Relaxed structures: HfPtS2Se2

One point defect at a time was put into HfPtS2Se2: Pt-on-S antisite; Pt-on-Se antisite; Hf-on-Pt antisite. The perfect cell has 24 atoms. Its lattice was held, and the atoms relaxed.

HfPtS2Se2 (P-3m1), relaxed in r2SCAN+rVV10 (VASP):
{"group": "P-3m1", "cell": {"a": 3.663, "c": 11.561}, "sites": [["Hf", "1a", 0, 0, 0], ["Pt", "1b", 0, 0, 0.5], ["S", "2d", "1/3", "2/3", 0.1227], ["Se", "2d", "1/3", "2/3", 0.6157]]}

A neutral Pt-on-S antisite in HfPtS2Se2 (P-3m1), 24-atom cell, relaxed in r2SCAN+rVV10 (VASP):
{"group": "P3m1", "cell": {"a": 7.326, "c": 11.561}, "sites": [["Hf", "1b", "1/3", "2/3", 0.0044], ["Hf", "3d", 0.3275, 0.1638, 0.0079], ["Pt", "1a", 0, 0, 0.1507], ["Pt", "1b", "1/3", "2/3", 0.4869], ["Pt", "3d", 0.3329, 0.1664, 0.4933], ["S", "1c", "2/3", "1/3", 0.8874], ["S", "3d", 0.0028, 0.5014, 0.1289], ["S", "3d", 0.1662, 0.3323, 0.8824], ["Se", "1a", 0, 0, 0.6103], ["Se", "1c", "2/3", "1/3", 0.3778], ["Se", "3d", 0.0041, 0.5021, 0.607], ["Se", "3d", 0.1623, 0.3246, 0.3746]]}

A neutral Pt-on-S antisite in HfPtS2Se2 (P-3m1), 24-atom cell, relaxed in rev-vdW-DF2 (VASP):
{"group": "P3m1", "cell": {"a": 7.344, "c": 11.409}, "sites": [["Hf", "1b", "1/3", "2/3", 0.0043], ["Hf", "3d", 0.3272, 0.1636, 0.0077], ["Pt", "1a", 0, 0, 0.1535], ["Pt", "1b", "1/3", "2/3", 0.4864], ["Pt", "3d", 0.3329, 0.1664, 0.4939], ["S", "1c", "2/3", "1/3", 0.8849], ["S", "3d", 0.0029, 0.5014, 0.131], ["S", "3d", 0.1661, 0.3323, 0.8795], ["Se", "1a", 0, 0, 0.6137], ["Se", "1c", "2/3", "1/3", 0.3756], ["Se", "3d", 0.0045, 0.5023, 0.6099], ["Se", "3d", 0.1616, 0.3232, 0.3719]]}

A neutral Pt-on-Se antisite in HfPtS2Se2 (P-3m1), 24-atom cell, relaxed in r2SCAN+rVV10 (VASP):
{"group": "P3m1", "cell": {"a": 7.326, "c": 11.561}, "sites": [["Hf", "1a", 0, 0, 0.0113], ["Hf", "3d", 0.0001, 0.5, 0.0057], ["Pt", "1a", 0, 0, 0.4943], ["Pt", "1b", "1/3", "2/3", 0.3647], ["Pt", "3d", 0.0001, 0.5, 0.4938], ["S", "1b", "1/3", "2/3", 0.8824], ["S", "1c", "2/3", "1/3", 0.1279], ["S", "3d", 0.1694, 0.3389, 0.132], ["S", "3d", 0.3292, 0.1646, 0.8854], ["Se", "1c", "2/3", "1/3", 0.6102], ["Se", "3d", 0.1681, 0.3362, 0.608], ["Se", "3d", 0.3326, 0.1663, 0.3781]]}

A neutral Pt-on-Se antisite in HfPtS2Se2 (P-3m1), 24-atom cell, relaxed in rev-vdW-DF2 (VASP):
{"group": "P3m1", "cell": {"a": 7.344, "c": 11.409}, "sites": [["Hf", "1c", "2/3", "1/3", 0.013], ["Hf", "3d", 0.1665, 0.3331, 0.0056], ["Pt", "1a", 0, 0, 0.3598], ["Pt", "1c", "2/3", "1/3", 0.4942], ["Pt", "3d", 0.1664, 0.3328, 0.4935], ["S", "1a", 0, 0, 0.8793], ["S", "1b", "1/3", "2/3", 0.1304], ["S", "3d", 0.3259, 0.1629, 0.1354], ["S", "3d", 0.5027, 0.0054, 0.8835], ["Se", "1b", "1/3", "2/3", 0.6117], ["Se", "3d", 0.3307, 0.1654, 0.6107], ["Se", "3d", 0.5003, 0.0006, 0.3752]]}

A neutral Hf-on-Pt antisite in HfPtS2Se2 (P-3m1), 24-atom cell, relaxed in r2SCAN+rVV10 (VASP):
24
Lattice="7.3262 0 0 -3.6631 6.3447 0 0 0 11.5606" pbc="T T T"
Hf 5.463 3.172 0.011
S -0.022 2.111 1.421
S 3.62 2.116 1.387
S -1.861 5.294 1.427
S 1.809 5.285 1.413
Se 5.387 1.111 4.197
Se 3.745 4.138 4.327
Se 1.908 1.108 4.426
Se 0.059 4.228 4.447
Pt 3.707 0 5.778
Hf 7.074 0 5.778
Pt -1.765 3.138 5.757
Pt 1.898 3.207 5.799
Se 3.722 2.117 7.109
Se -1.755 5.237 7.13
Se 0.082 2.206 7.229
Se 1.724 5.234 7.36
S 1.802 1.051 10.129
S 5.472 1.06 10.143
S 3.641 4.234 10.135
S -0.043 4.229 10.169
Hf 1.8 3.172 11.545
Hf 3.635 0 11.558
Hf 7.3 0 11.558

A neutral Hf-on-Pt antisite in HfPtS2Se2 (P-3m1), 24-atom cell, relaxed in rev-vdW-DF2 (VASP):
24
Lattice="7.3444 0 0 -3.6722 6.3605 0 0 0 11.4088" pbc="T T T"
Hf 5.47 3.18 0.017
S -0.026 2.115 1.432
S 3.617 2.121 1.392
S -1.871 5.309 1.44
S 1.809 5.296 1.422
Se 5.398 1.107 4.088
Se 3.779 4.157 4.241
Se 1.905 1.113 4.353
Se 0.073 4.238 4.357
Pt 3.725 0 5.702
Hf 7.058 0 5.702
Pt -1.75 3.131 5.678
Pt 1.923 3.229 5.726
Se 3.745 2.123 7.048
Se -1.768 5.247 7.051
Se 0.106 2.203 7.164
Se 1.726 5.253 7.316
S 1.802 1.052 9.964
S 5.482 1.064 9.983
S -0.055 4.239 10.012
S 3.647 4.245 9.973
Hf 3.64 0 11.407
Hf 7.314 0 11.407
Hf 1.797 3.18 11.388
